Crystal record: TiCr3Se6 (R3)

TiCr3Se6 was derived from TiCr3O6 (R3; itself made from Cr2O3 by substitution) by replacing O by Se.

The geometry is from PBEsol (420 eV cutoff) under symmetry constraints.

Computing times, on virtual CPUs of a shared Intel Xeon (Granite Rapids) server
Method | k-points | One run
PBEsol | 7×7×7 | 2.4 min on 6 CPUs
One run is the wall time to compute the 10-atom cell from scratch, at fixed geometry with those k-points, plus any analysis of its bands, orbitals and charges, which differs between methods.

The density of states is a broadened average over interpolated bands, and can be 20% or more from the value at the Fermi level itself. Bulk TiCr3Se6 was computed with one antiparallel order, which can lower its symmetry. At its relaxed geometry under PBEsol, the parallel order ends about 85 meV per magnetic atom higher, and no other order was tried. A review of the runs doubts the density of states, as the average over energy may be far from the value at the Fermi level itself, and can even change the other way.

Property | PBEsol
Formation energy (eV/atom) | −0.626
Spin moment per atom (μB) | 0.20
Volume per atom (Å³) | 18.62
Density of states at E_F (states/eV per atom) | 0.44

It has no band gap in PBEsol, and the states at the Fermi level are mainly Cr d and Ti d. r2SCAN in a DFT program has no result, as it didn't converge within the allowed steps. The hybrid HSE06 in a DFT program has no result, as its electronic state failed the program's own checks.

data_TiCr3Se6
_symmetry_space_group_name_H-M 'R3'
_symmetry_Int_Tables_number 146
_cell_length_a 6.167
_cell_length_b 6.167
_cell_length_c 16.967
_cell_angle_alpha 90
_cell_angle_beta 90
_cell_angle_gamma 120
loop_
_atom_site_label
_atom_site_fract_x
_atom_site_fract_y
_atom_site_fract_z
Se1 0.3324 0.333 0.0838
Se2 0.3299 0.0032 0.2481
Ti1 0 0 0.667
Cr1 0 0 0.8351
Cr2 0 0 0.1665
Cr3 0 0 0.3356